Relaxed structures: AlBP2

In AlBP2, every Al atom was replaced by Ga or In. Each began in the structure of AlBP2, and the atoms and the lattice relaxed within its symmetry.

AlBP2 (P-4m2), relaxed in r2SCAN+rVV10 (VASP):
{"group": "P-4m2", "cell": {"a": 3.48, "c": 5.207}, "sites": [["Al", "1c", 0.5, 0.5, 0.5], ["B", "1a", 0, 0, 0], ["P", "2g", 0, 0.5, 0.2091]]}

GaBP2 (P-4m2), relaxed in r2SCAN+rVV10 (VASP):
{"group": "P-4m2", "cell": {"a": 3.48, "c": 5.136}, "sites": [["B", "1a", 0, 0, 0], ["Ga", "1c", 0.5, 0.5, 0.5], ["P", "2g", 0, 0.5, 0.2107]]}

InBP2 (P-4m2), relaxed in r2SCAN (VASP):
{"group": "P-4m2", "cell": {"a": 3.581, "c": 5.561}, "sites": [["B", "1a", 0, 0, 0], ["In", "1c", 0.5, 0.5, 0.5], ["P", "2g", 0, 0.5, 0.1901]]}

InBP2 (P-4m2), relaxed in r2SCAN+rVV10 (VASP):
{"group": "P-4m2", "cell": {"a": 3.57, "c": 5.554}, "sites": [["B", "1a", 0, 0, 0], ["In", "1c", 0.5, 0.5, 0.5], ["P", "2g", 0, 0.5, 0.1899]]}

GaBP2 (P-4m2), held on the lattice of AlBP2, relaxed in r2SCAN (VASP):
{"group": "P-4m2", "cell": {"a": 3.487, "c": 5.21}, "sites": [["B", "1a", 0, 0, 0], ["Ga", "1c", 0.5, 0.5, 0.5], ["P", "2g", 0, 0.5, 0.2107]]}

GaBP2 (P-4m2), held on the lattice of AlBP2, relaxed in PBEsol (VASP):
{"group": "P-4m2", "cell": {"a": 3.47, "c": 5.218}, "sites": [["B", "1a", 0, 0, 0], ["Ga", "1c", 0.5, 0.5, 0.5], ["P", "2g", 0, 0.5, 0.2091]]}

GaBP2 (P-4m2), held on the lattice of AlBP2, relaxed in r2SCAN+rVV10 (VASP):
{"group": "P-4m2", "cell": {"a": 3.48, "c": 5.207}, "sites": [["B", "1a", 0, 0, 0], ["Ga", "1c", 0.5, 0.5, 0.5], ["P", "2g", 0, 0.5, 0.2107]]}
